Relaxed structures: AgI

The amount of S in AgI was varied, by putting it in place of one I atom in cells of 32, 16 and 8 atoms. In each cell the atoms and the lattice relaxed.

S substituting for I in AgI (Fm-3m), 6.25% S, relaxed in PBEsol (VASP):
{"group": "R3m", "cell": {"a": 16.77, "c": 10.403}, "sites": [["Ag", "3a", 0, 0, 0.5071], ["Ag", "9b", 0.001, 0.5005, 0.5067], ["Ag", "9b", 0.0578, 0.1156, 0.1249], ["Ag", "9b", 0.16, 0.08, 0.8379], ["Ag", "18c", 0.0824, 0.4146, 0.169], ["I", "9b", 0.0873, 0.1747, 0.6576], ["I", "9b", 0.1628, 0.0814, 0.3313], ["I", "9b", 0.1733, 0.3467, 0.3506], ["I", "18c", 0.0045, 0.2494, 0.0165], ["S", "3a", 0, 0, 0.9335]]}

S substituting for I in AgI (Fm-3m), 12.5% S, relaxed in PBEsol (VASP):
{"group": "R3", "cell": {"a": 8.279, "c": 20.982}, "sites": [["Ag", "3a", 0, 0, 0.4929], ["Ag", "3a", 0, 0, 0.993], ["Ag", "9b", 0.0088, 0.5041, 0.9942], ["Ag", "9b", 0.2159, 0.4329, 0.8531], ["I", "3a", 0, 0, 0.7241], ["I", "9b", 0.0142, 0.5069, 0.7502], ["I", "9b", 0.1722, 0.8266, 0.5699], ["S", "3a", 0, 0, 0.2818]]}

S substituting for I in AgI (Fm-3m), 25% S, relaxed in PBEsol (VASP):
{"group": "R3m", "cell": {"a": 8.211, "c": 10.031}, "sites": [["Ag", "3a", 0, 0, 0.9957], ["Ag", "9b", 0.0279, 0.514, 0.0124], ["I", "9b", 0.1669, 0.3339, 0.83], ["S", "3a", 0, 0, 0.4958]]}
